Relaxed structures: Nb5Mo3

Hydrostatic pressure was applied to Nb5Mo3. The atoms and the lattice relaxed at each pressure.

Nb5Mo3 (P4/mmm), relaxed in LDA (VASP):
{"group": "P4/mmm", "cell": {"a": 3.2, "c": 12.844}, "sites": [["Mo", "1b", 0, 0, 0.5], ["Mo", "2h", 0.5, 0.5, 0.1245], ["Nb", "1a", 0, 0, 0], ["Nb", "2g", 0, 0, 0.2448], ["Nb", "2h", 0.5, 0.5, 0.3782]]}

Nb5Mo3 (P4/mmm), relaxed in OFR2 (VASP):
{"group": "P4/mmm", "cell": {"a": 3.215, "c": 12.934}, "sites": [["Mo", "1b", 0, 0, 0.5], ["Mo", "2h", 0.5, 0.5, 0.1245], ["Nb", "1a", 0, 0, 0], ["Nb", "2g", 0, 0, 0.2446], ["Nb", "2h", 0.5, 0.5, 0.3784]]}

Nb5Mo3 (P4/mmm), at 5 GPa, relaxed in r2SCAN (VASP):
{"group": "P4/mmm", "cell": {"a": 3.209, "c": 12.909}, "sites": [["Mo", "1b", 0, 0, 0.5], ["Mo", "2h", 0.5, 0.5, 0.1246], ["Nb", "1a", 0, 0, 0], ["Nb", "2g", 0, 0, 0.2446], ["Nb", "2h", 0.5, 0.5, 0.3784]]}

Nb5Mo3 (P4/mmm), at 5 GPa, relaxed in PBEsol (GPAW):
{"group": "P4/mmm", "cell": {"a": 3.184, "c": 12.767}, "sites": [["Mo", "1b", 0, 0, 0.5], ["Mo", "2h", 0.5, 0.5, 0.1246], ["Nb", "1a", 0, 0, 0], ["Nb", "2g", 0, 0, 0.2453], ["Nb", "2h", 0.5, 0.5, 0.3779]]}

Nb5Mo3 (P4/mmm), at 10 GPa, relaxed in r2SCAN (VASP):
{"group": "P4/mmm", "cell": {"a": 3.188, "c": 12.809}, "sites": [["Mo", "1b", 0, 0, 0.5], ["Mo", "2h", 0.5, 0.5, 0.1246], ["Nb", "1a", 0, 0, 0], ["Nb", "2g", 0, 0, 0.245], ["Nb", "2h", 0.5, 0.5, 0.3782]]}

Nb5Mo3 (P4/mmm), at 10 GPa, relaxed in PBEsol (GPAW):
{"group": "P4/mmm", "cell": {"a": 3.163, "c": 12.674}, "sites": [["Mo", "1b", 0, 0, 0.5], ["Mo", "2h", 0.5, 0.5, 0.1247], ["Nb", "1a", 0, 0, 0], ["Nb", "2g", 0, 0, 0.2455], ["Nb", "2h", 0.5, 0.5, 0.3777]]}

Nb5Mo3 (P4/mmm), at 15 GPa, relaxed in r2SCAN (VASP):
{"group": "P4/mmm", "cell": {"a": 3.169, "c": 12.713}, "sites": [["Mo", "1b", 0, 0, 0.5], ["Mo", "2h", 0.5, 0.5, 0.1247], ["Nb", "1a", 0, 0, 0], ["Nb", "2g", 0, 0, 0.2452], ["Nb", "2h", 0.5, 0.5, 0.378]]}

Nb5Mo3 (P4/mmm), at 15 GPa, relaxed in PBEsol (GPAW):
{"group": "P4/mmm", "cell": {"a": 3.144, "c": 12.589}, "sites": [["Mo", "1b", 0, 0, 0.5], ["Mo", "2h", 0.5, 0.5, 0.1247], ["Nb", "1a", 0, 0, 0], ["Nb", "2g", 0, 0, 0.2458], ["Nb", "2h", 0.5, 0.5, 0.3775]]}

Nb5Mo3 (P4/mmm), at 20 GPa, relaxed in r2SCAN (VASP):
{"group": "P4/mmm", "cell": {"a": 3.15, "c": 12.629}, "sites": [["Mo", "1b", 0, 0, 0.5], ["Mo", "2h", 0.5, 0.5, 0.1247], ["Nb", "1a", 0, 0, 0], ["Nb", "2g", 0, 0, 0.2455], ["Nb", "2h", 0.5, 0.5, 0.3778]]}

Nb5Mo3 (P4/mmm), at 20 GPa, relaxed in PBEsol (GPAW):
{"group": "P4/mmm", "cell": {"a": 3.126, "c": 12.51}, "sites": [["Mo", "1b", 0, 0, 0.5], ["Mo", "2h", 0.5, 0.5, 0.1247], ["Nb", "1a", 0, 0, 0], ["Nb", "2g", 0, 0, 0.2459], ["Nb", "2h", 0.5, 0.5, 0.3774]]}

Nb5Mo3 (P4/mmm), at 20 GPa, relaxed in LDA (VASP):
{"group": "P4/mmm", "cell": {"a": 3.125, "c": 12.506}, "sites": [["Mo", "1b", 0, 0, 0.5], ["Mo", "2h", 0.5, 0.5, 0.1246], ["Nb", "1a", 0, 0, 0], ["Nb", "2g", 0, 0, 0.2456], ["Nb", "2h", 0.5, 0.5, 0.3776]]}

Nb5Mo3 (P4/mmm), at 20 GPa, relaxed in OFR2 (VASP):
{"group": "P4/mmm", "cell": {"a": 3.135, "c": 12.559}, "sites": [["Mo", "1b", 0, 0, 0.5], ["Mo", "2h", 0.5, 0.5, 0.1247], ["Nb", "1a", 0, 0, 0], ["Nb", "2g", 0, 0, 0.2457], ["Nb", "2h", 0.5, 0.5, 0.3776]]}
